Relaxed structures: InGaSe3

In InGaSe3, one In atom in 8 was replaced by Mg or Cd. All runs used one cell of 40 atoms, in which the atoms and the lattice relaxed.

InGaSe3 (P21/m), relaxed in optPBE-vdW (VASP):
{"group": "P2_1/m", "cell": {"a": 6.929, "b": 3.95, "c": 10.99, "beta": 103.01}, "sites": [["Ga", "2e", 0.4128, 0.75, 0.2137], ["In", "2e", 0.0427, 0.25, 0.2856], ["Se", "2e", 0.2279, 0.25, 0.7177], ["Se", "2e", 0.2448, 0.25, 0.0924], ["Se", "2e", 0.2864, 0.75, 0.408]]}

Mg substituting for In in InGaSe3 (P21/m), 1 in 8, relaxed in rVV10 (our DFT code):
40
Lattice="-6.9355 7.8975 0.1688 -6.9355 -7.8975 0.1688 3.21 0 10.1097" pbc="T T T"
Se -1.371 -0.99 0.93
Se -8.356 -4.936 1.039
Se -8.306 -0.984 1.099
Se -8.308 2.962 1.111
Ga -2.172 1.023 2.234
Ga -2.234 -2.943 2.26
Ga -9.108 -2.997 2.403
Ga -9.17 0.969 2.429
Mg -6.39 -4.936 2.988
Se -4.522 -3.035 3.051
In -6.318 -1.023 3.097
Se -4.475 0.987 3.095
In -6.346 2.962 3.083
Se -4.475 4.936 3.095
In -6.318 6.947 3.097
Se -11.458 1.06 3.219
Se -0.744 1.039 4.247
Se -7.68 -3.013 4.416
Se -7.696 0.973 4.454
Se -7.696 4.95 4.454
Se -2.928 -4.936 5.99
Se -2.965 -0.99 6.008
Se -2.946 2.962 6.005
Se -9.9 -0.984 6.177
Se 0.752 -0.991 7.212
Se -6.18 -4.936 7.283
In -4.314 -6.907 7.359
In -4.314 -2.965 7.359
Se -6.183 -0.983 7.381
In -4.306 0.986 7.381
Se -6.173 2.962 7.373
In -4.306 4.937 7.381
Ga -1.504 2.962 8.048
Ga -1.531 -0.996 8.054
Ga -8.467 -0.979 8.223
Ga -8.465 2.962 8.223
Se -2.367 -2.966 9.379
Se -2.338 0.992 9.379
Se -2.338 4.931 9.379
Se -9.303 0.992 9.548

Mg substituting for In in InGaSe3 (P21/m), 1 in 8, relaxed in optPBE-vdW (VASP):
40
Lattice="-6.9171 7.8098 0.3759 -6.9171 -7.8098 0.3759 2.9114 0 10.599" pbc="T T T"
Se -1.48 -0.979 1.093
Se -8.45 -4.881 1.401
Se -8.397 -0.974 1.469
Se -8.398 2.929 1.486
Ga -2.255 1.014 2.42
Ga -2.311 -2.909 2.454
Ga -9.172 -2.966 2.796
Ga -9.228 0.956 2.83
Mg -6.475 -4.881 3.306
Se -4.58 -3.01 3.28
Se -4.544 0.974 3.308
Se -4.544 4.883 3.308
In -6.386 -1.02 3.422
In -6.416 2.929 3.414
In -6.386 6.877 3.422
Se -11.497 1.057 3.656
Se -0.808 1.03 4.412
Se -7.725 -2.982 4.788
Se -7.728 0.955 4.828
Se -7.728 4.903 4.828
Se -3.157 -4.881 6.536
Se -3.191 -0.978 6.544
Se -3.189 2.929 6.544
Se -10.108 -0.974 6.92
Se 0.54 -0.978 7.674
In -4.505 -6.829 7.937
In -4.505 -2.933 7.937
Se -6.382 -4.881 7.966
Se -6.377 -0.974 8.049
In -4.5 0.975 7.958
In -4.5 4.882 7.958
Se -6.368 2.929 8.073
Ga -1.707 2.929 8.545
Ga -1.726 -0.983 8.555
Ga -8.643 -0.969 8.931
Ga -8.643 2.929 8.94
Se -2.532 -2.928 9.915
Se -2.504 0.98 9.909
Se -2.504 4.877 9.909
Se -9.449 0.976 10.291

Mg substituting for In in InGaSe3 (P21/m), 1 in 8, relaxed in HSE06+D3(BJ) (our DFT code):
40
Lattice="-6.7316 7.6174 0.3306 -6.7316 -7.6174 0.3306 2.8748 0 9.9117" pbc="T T T"
Se -1.353 -0.955 0.983
Se -8.166 -4.761 1.236
Se -8.085 -0.949 1.314
Se -8.096 2.857 1.336
Ga -2.172 -2.834 2.303
Ga -2.124 0.987 2.266
Ga -8.856 -2.891 2.596
Ga -8.903 0.93 2.633
Se -4.401 -2.932 3.045
Se -4.387 0.946 3.031
Se -4.387 4.767 3.031
Mg -6.238 -4.761 3.131
In -6.153 -0.999 3.242
In -6.182 2.857 3.234
In -6.153 6.712 3.242
Se -11.133 1.028 3.376
Se -0.746 0.996 4.233
Se -7.477 -2.9 4.563
Se -7.462 0.931 4.599
Se -7.462 4.782 4.599
Se -3.074 -4.761 5.992
Se -3.113 -0.96 5.992
Se -3.112 2.857 5.987
Se -9.845 -0.945 6.323
Se 0.528 -0.952 7.211
In -4.402 -6.658 7.337
In -4.402 -2.863 7.337
In -4.4 0.95 7.35
In -4.4 4.763 7.35
Se -6.21 -4.761 7.442
Se -6.204 -0.953 7.542
Se -6.196 2.857 7.57
Ga -1.714 -0.96 7.973
Ga -1.693 2.857 7.96
Ga -8.445 -0.944 8.304
Ga -8.443 2.857 8.323
Se -2.507 -2.854 9.294
Se -2.48 0.958 9.278
Se -2.48 4.755 9.278
Se -9.239 0.95 9.624

Cd substituting for In in InGaSe3 (P21/m), 1 in 8, relaxed in rVV10 (our DFT code):
40
Lattice="-6.9745 7.8791 0.1913 -6.9745 -7.8791 0.1913 3.1959 0 10.1508" pbc="T T T"
Se -1.357 -0.982 0.917
Se -8.435 -4.924 1.062
Se -8.332 -0.988 1.109
Se -8.341 2.955 1.133
Ga -2.191 1.011 2.234
Ga -2.2 -2.936 2.259
Ga -9.166 -2.981 2.426
Ga -9.175 0.966 2.451
Cd -6.341 -4.924 3.028
Se -4.473 -2.951 3.109
In -6.357 -1.008 3.101
Se -4.493 0.981 3.079
In -6.367 2.955 3.112
Se -4.493 4.929 3.079
In -6.357 6.917 3.101
Se -11.448 0.982 3.3
Se -0.765 0.99 4.268
Se -7.74 -2.959 4.459
Se -7.711 0.971 4.479
Se -7.711 4.938 4.479
Se -3.009 -4.924 6.068
Se -3.028 -0.991 6.067
Se -3.047 2.955 6.068
Se -10.003 -0.979 6.258
Se 0.707 -0.987 7.256
In -4.39 -6.886 7.43
Se -6.275 -4.924 7.378
In -4.39 -2.963 7.43
Se -6.268 -0.983 7.447
In -4.379 0.982 7.435
In -4.379 4.928 7.435
Se -6.26 2.955 7.504
Ga -1.583 -0.99 8.101
Ga -1.571 2.955 8.084
Ga -8.557 -0.979 8.292
Ga -8.56 2.955 8.307
Se -2.424 -2.953 9.438
Se -2.397 0.99 9.426
Se -2.397 4.92 9.426
Se -9.399 0.983 9.63

Cd substituting for In in InGaSe3 (P21/m), 1 in 8, relaxed in optPBE-vdW (VASP):
40
Lattice="-6.9423 7.8406 0.3298 -6.9423 -7.8406 0.3298 2.9908 0 10.559" pbc="T T T"
Se -1.45 -0.979 1.045
Se -8.504 -4.9 1.323
Se -8.392 -0.981 1.375
Se -8.403 2.94 1.408
Ga -2.266 -2.918 2.412
Ga -2.256 1.007 2.377
Ga -9.198 -2.967 2.706
Ga -9.208 0.958 2.741
Cd -6.394 -4.9 3.276
Se -4.517 -2.933 3.305
In -6.401 -1.004 3.333
Se -4.543 0.974 3.26
Se -4.543 4.906 3.26
In -6.401 6.884 3.333
In -6.41 2.94 3.351
Se -11.459 0.972 3.635
Se -0.822 0.971 4.392
Se -7.764 -2.932 4.721
Se -7.727 0.967 4.747
Se -7.727 4.914 4.747
Se -3.132 -4.9 6.493
Se -3.154 -0.987 6.489
Se -3.167 2.94 6.485
Se -10.096 -0.973 6.819
Se 0.585 -0.981 7.624
In -4.484 -6.854 7.879
Se -6.366 -4.9 7.881
In -4.484 -2.947 7.879
In -4.477 0.977 7.881
In -4.477 4.903 7.881
Se -6.357 -0.979 7.954
Se -6.349 2.94 7.998
Ga -1.69 -0.985 8.497
Ga -1.679 2.94 8.48
Ga -8.632 -0.975 8.827
Ga -8.633 2.94 8.842
Se -2.479 0.985 9.839
Se -2.479 4.895 9.839
Se -2.501 -2.938 9.855
Se -9.443 0.978 10.184

Cd substituting for In in InGaSe3 (P21/m), 1 in 8, relaxed in HSE06+D3(BJ) (our DFT code):
40
Lattice="-6.7822 7.6655 0.2297 -6.7822 -7.6655 0.2297 3.0432 0 9.8341" pbc="T T T"
Se -1.304 -0.957 0.938
Se -8.205 -4.791 1.111
Se -8.086 -0.96 1.167
Se -8.103 2.875 1.199
Ga -2.119 -2.852 2.249
Ga -2.109 0.982 2.215
Ga -8.891 -2.899 2.445
Ga -8.902 0.936 2.478
Se -4.385 0.954 2.928
Se -4.385 4.796 2.928
Se -4.362 -2.87 2.975
Cd -6.174 -4.791 3.065
In -6.173 -0.979 3.107
In -6.182 2.875 3.115
In -6.173 6.728 3.107
Se -11.144 0.953 3.205
Se -0.741 0.946 4.202
Se -7.523 -2.862 4.432
Se -7.477 0.948 4.45
Se -7.477 4.801 4.45
Se -3.001 -4.791 5.863
Se -3.027 -0.964 5.861
Se -3.051 2.875 5.856
Se -9.809 -0.953 6.091
Se 0.639 -0.96 7.108
In -4.338 -6.701 7.194
Se -6.152 -4.791 7.241
In -4.338 -2.881 7.194
In -4.33 0.955 7.204
In -4.33 4.794 7.204
Se -6.143 -0.957 7.337
Se -6.139 2.875 7.401
Ga -1.621 -0.965 7.835
Ga -1.608 2.875 7.808
Ga -8.404 -0.952 8.065
Ga -8.409 2.875 8.084
Se -2.433 -2.871 9.141
Se -2.399 0.967 9.122
Se -2.399 4.782 9.122
Se -9.216 0.955 9.371
